Relaxed structures: MgPbP2

Superlattices of MgPbP2 and CaPbP2 were built with (001) interfaces. Each has n planes of Mg and then n of Ca, and n was varied. Each stands free: its atoms and lattice relaxed, so the two kinds of layer share one in-plane lattice. The two pure crystals are given unstrained, in the same structure.

MgPbP2 (I-42d), relaxed in rSCAN (VASP):
{"group": "I-42d", "cell": {"a": 5.959, "c": 11.887}, "sites": [["Mg", "4a", 0, 0, 0], ["P", "8d", 0.2393, 0.75, 0.125], ["Pb", "4b", 0, 0, 0.5]]}

CaMgPb2P4 (I-4), 1 + 1 superlattice, relaxed in PBEsol (VASP):
{"group": "I-4", "cell": {"a": 6.212, "c": 11.718}, "sites": [["Ca", "2d", 0, 0.5, 0.75], ["Mg", "2a", 0, 0, 0], ["P", "8g", 0.2346, 0.2591, 0.118], ["Pb", "2b", 0, 0, 0.5], ["Pb", "2c", 0, 0.5, 0.25]]}

CaMgPb2P4 (I-4), 1 + 1 superlattice, relaxed in r2SCAN (VASP):
{"group": "I-4", "cell": {"a": 6.229, "c": 11.816}, "sites": [["Ca", "2d", 0, 0.5, 0.75], ["Mg", "2a", 0, 0, 0], ["P", "8g", 0.2334, 0.2597, 0.1176], ["Pb", "2b", 0, 0, 0.5], ["Pb", "2c", 0, 0.5, 0.25]]}

CaMgPb2P4 (I-4), 1 + 1 superlattice, relaxed in rSCAN (VASP):
{"group": "I-4", "cell": {"a": 6.222, "c": 11.823}, "sites": [["Ca", "2d", 0, 0.5, 0.75], ["Mg", "2a", 0, 0, 0], ["P", "8g", 0.2336, 0.2592, 0.1176], ["Pb", "2b", 0, 0, 0.5], ["Pb", "2c", 0, 0.5, 0.25]]}

CaMgPb2P4 (P2221), 2 + 2 superlattice, relaxed in PBEsol (VASP):
{"group": "P222_1", "cell": {"a": 6.228, "b": 11.779, "c": 6.17}, "sites": [["Ca", "2d", 0.5, 0.1315, 0.25], ["Mg", "2c", 0, 0.3825, 0.25], ["P", "2a", 0.2291, 0, 0], ["P", "2b", 0.2489, 0.5, 0], ["P", "4e", 0.2362, 0.2628, 0.508], ["Pb", "2c", 0, 0.1307, 0.75], ["Pb", "2d", 0.5, 0.3798, 0.75]]}

CaMgPb2P4 (P2221), 2 + 2 superlattice, relaxed in r2SCAN (VASP):
{"group": "P222_1", "cell": {"a": 6.244, "b": 11.887, "c": 6.185}, "sites": [["Ca", "2d", 0.5, 0.1316, 0.25], ["Mg", "2c", 0, 0.3826, 0.25], ["P", "2a", 0.2275, 0, 0], ["P", "2b", 0.2486, 0.5, 0], ["P", "4e", 0.2358, 0.2636, 0.5086], ["Pb", "2c", 0, 0.1312, 0.75], ["Pb", "2d", 0.5, 0.3802, 0.75]]}

CaMgPb2P4 (I-4), 3 + 3 superlattice, relaxed in HSE06 (VASP):
{"group": "I-4", "cell": {"a": 6.2, "c": 35.536}, "sites": [["Ca", "2b", 0, 0, 0.5], ["Ca", "4f", 0, 0.5, 0.0866], ["Mg", "2d", 0, 0.5, 0.75], ["Mg", "4e", 0, 0, 0.1702], ["P", "8g", 0.2222, 0.7469, 0.9564], ["P", "8g", 0.2387, 0.7395, 0.6314], ["P", "8g", 0.2469, 0.7527, 0.7897], ["Pb", "2a", 0, 0, 0], ["Pb", "2c", 0, 0.5, 0.25], ["Pb", "4e", 0, 0, 0.3288], ["Pb", "4f", 0, 0.5, 0.588]]}

CaMgPb2P4 (I-4), 3 + 3 superlattice, relaxed in PBEsol (VASP):
{"group": "I-4", "cell": {"a": 6.194, "c": 35.392}, "sites": [["Ca", "2b", 0, 0, 0.5], ["Ca", "4f", 0, 0.5, 0.0862], ["Mg", "2d", 0, 0.5, 0.75], ["Mg", "4e", 0, 0, 0.17], ["P", "8g", 0.2253, 0.7465, 0.9565], ["P", "8g", 0.2409, 0.2581, 0.8688], ["P", "8g", 0.244, 0.7528, 0.7897], ["Pb", "2a", 0, 0, 0], ["Pb", "2c", 0, 0.5, 0.25], ["Pb", "4e", 0, 0, 0.3288], ["Pb", "4f", 0, 0.5, 0.588]]}

CaMgPb2P4 (I-4), 3 + 3 superlattice, relaxed in r2SCAN (VASP):
{"group": "I-4", "cell": {"a": 6.212, "c": 35.693}, "sites": [["Ca", "2b", 0, 0, 0.5], ["Ca", "4f", 0, 0.5, 0.0865], ["Mg", "2d", 0, 0.5, 0.75], ["Mg", "4e", 0, 0, 0.1702], ["P", "8g", 0.2239, 0.7465, 0.9563], ["P", "8g", 0.2398, 0.2587, 0.8684], ["P", "8g", 0.2439, 0.7529, 0.7896], ["Pb", "2a", 0, 0, 0], ["Pb", "2c", 0, 0.5, 0.25], ["Pb", "4e", 0, 0, 0.3286], ["Pb", "4f", 0, 0.5, 0.5882]]}

CaPbP2 (I-42d), relaxed in PBEsol (VASP) (doubtful: it relaxed to a cell whose proportions differ from the given one's by over 8%):
{"group": "I-42d", "cell": {"a": 6.917, "c": 9.313}, "sites": [["Ca", "4a", 0, 0, 0], ["P", "8d", 0.2202, 0.75, 0.625], ["Pb", "4b", 0, 0, 0.5]]}

CaPbP2 (I-42d), relaxed in r2SCAN (VASP):
{"group": "I-42d", "cell": {"a": 6.864, "c": 9.941}, "sites": [["Ca", "4a", 0, 0, 0], ["P", "8d", 0.2185, 0.75, 0.625], ["Pb", "4b", 0, 0, 0.5]]}

CaPbP2 (I-42d), relaxed in rSCAN (VASP):
{"group": "I-42d", "cell": {"a": 6.83, "c": 10.09}, "sites": [["Ca", "4a", 0, 0, 0], ["P", "8d", 0.2192, 0.75, 0.625], ["Pb", "4b", 0, 0, 0.5]]}
